Orthorhombic Zr2Nb2AlGa from first principles

Zr2Nb2AlGa was modelled from ZrNbGa (I4/mmm) by replacing 50% of the Ga by Al in an ordered pattern.

How was it computed?
The geometry is from r2SCAN (our DFT code, 500 eV cutoff) under symmetry constraints. Values from the hybrid HSE06 (our DFT code), PBEsol (our DFT code) and the machine-learned potential PET-MAD-S 1.6 follow a separate relaxation.

Computing times, on virtual CPUs of a shared AMD EPYC server
Method | k-points | One run
r2SCAN (our DFT code) | 6×6×6 | 1.8 min on 1 CPU
r2SCAN (VASP) | 6×6×6 | not given
PBEsol (our DFT code) | 6×6×6 | 74 s on 1 CPU
r2SCAN+SOC (our DFT code) | 6×6×6 | 2.6 min on 2 CPUs
mBEEF (VASP) | 6×6×6 | not given
HSE12s (our DFT code) | 6×6×6 | 68 s on 8 CPUs
HSE06 (our DFT code) | 6×6×6 | 1.7 min on 8 CPUs
PET-MAD-S 1.6 | n/a | under 1 s on 1 CPU
One run is the wall time to compute the 12-atom cell from scratch, at fixed geometry with those k-points, plus any analysis of its bands, orbitals and charges, which differs between methods.

HSE06 tends to make a metal's bands too wide and its moments too large, so a GGA is often nearer to measurement. The density of states is a broadened average over interpolated bands, and can be 20% or more from the value at the Fermi level itself.

What does the calculation predict?
Property | Method and value
Formation energy (eV/atom) | r2SCAN gives −0.428, HSE06 gives −0.436, PBEsol gives −0.381, PET-MAD-S 1.6 gives −0.424
Volume per atom (Å³) | r2SCAN gives 19.17, HSE06 gives 19.04, PBEsol gives 18.68, PET-MAD-S 1.6 gives 19.48
Bulk modulus (GPa) | HSE06 gives 135, PBEsol gives 137
Density of states within 0.4 eV of E_F (states/eV per atom) | r2SCAN gives 0.76, HSE06 gives 0.65, PBEsol gives 0.79

It has no band gap in r2SCAN, and the states at the Fermi level are mainly Zr d and Nb d. It has none in HSE12s or HSE06 either.

What is known of its stability?
At 0 K, HSE06 finds a vibration that is very soft or unstable.

Where are the atoms?
The crystal is orthorhombic (Cmcm). Its primitive cell in POSCAR format:
Zr2Nb2AlGa
1.0
-3.8753 3.8753 0
-3.8753 -3.8753 0
-1.9377 -1.9377 7.6588
Al Ga Zr Nb
2 2 4 4
Direct
0 0.6333 0.7334
0.5 0.8667 0.2666
0.5 0.1336 0.7329
0 0.3664 0.2671
0 0.8218 0.3564
0.5 0.3215 0.3571
0.5 0.6782 0.6436
0 0.1785 0.6429
0.75 0.25 0
0.25 0.75 0
0.25 0.25 0
0.75 0.75 0